Relaxed structures: Pt6ZnSn

In Pt6ZnSn, every Sn atom was replaced by Al, Si or In. Each began in the structure of Pt6ZnSn, and the atoms and the lattice relaxed within its symmetry.

Pt6ZnAl (P4/mmm), held on the lattice of Pt6ZnSn, relaxed in PBE (VASP):
{"group": "P4/mmm", "cell": {"a": 5.648, "c": 3.997}, "sites": [["Al", "1b", 0, 0, 0.5], ["Pt", "2e", 0, 0.5, 0.5], ["Pt", "4j", 0.2474, 0.2474, 0], ["Zn", "1d", 0.5, 0.5, 0.5]]}
